Cu4GaAl3 (P4/mmm)

Cu4GaAl3 was built from Rh4GaAl3 (P4/mmm) by replacing Rh by Cu.

How was it computed?
Structure relaxed by r2SCAN in our DFT code. Relaxed separately: PBEsol (our DFT code), the machine-learned potential MACE-MPA-0 and MS1 (VASP).

Computing times, on virtual CPUs of a shared AMD EPYC server
Method | k-points | One run
r2SCAN (our DFT code) | 9×9×6 | 49 s on 1 CPU
r2SCAN (VASP) | 9×9×6 | not given
PBEsol (our DFT code) | 9×9×6 | 29 s on 1 CPU
MS1 (VASP) | 9×9×6 | not given
SCAN (VASP) | 9×9×6 | not given
HSE06 (our DFT code) | 7×7×5 | 36 s on 4 CPUs
MACE-MPA-0 | n/a | under 1 s on 1 CPU
One run is the wall time to compute the 8-atom cell from scratch, at fixed geometry with those k-points, plus any analysis of its bands, orbitals and charges, which differs between methods.

A machine-learned potential finds that this structure, once disturbed, distorts and gains at least 32 meV per atom. MS1 is a meta-GGA “made simple”, with one fitted parameter. The density of states is a broadened average over interpolated bands, and can be 20% or more from the value at the Fermi level itself.

Where are the atoms?
The crystal is tetragonal (P4/mmm). Its primitive cell in extended XYZ format, in Å:
8
Lattice="4.4193 0 0 0 4.4193 0 0 0 5.395" pbc="T T T"
Al 0 0 2.698
Al 2.21 2.21 0
Al 2.21 2.21 2.698
Ga 0 0 0
Cu 0 2.21 1.366
Cu 0 2.21 4.029
Cu 2.21 0 1.366
Cu 2.21 0 4.029

What does the calculation predict?
Property | r2SCAN | PBEsol | MACE-MPA-0 | MS1
Formation energy (eV/atom) | −0.117 | −0.127 | −0.112 | −0.181
Volume per atom (Å³) | 13.17 | 13.13 | 13.53 | 13.15
Density of states at E_F (states/eV per atom) | 0.25 | 0.27 | n/a | 0.26
Highest phonon at Γ (cm⁻¹) | n/a | 393 | 345 | n/a

It has no band gap in r2SCAN. It has none in HSE06 either.

What is known of its stability?
At 0 K, PBEsol finds it unstable, with imaginary vibration at the zone centre (down to 95i cm⁻¹).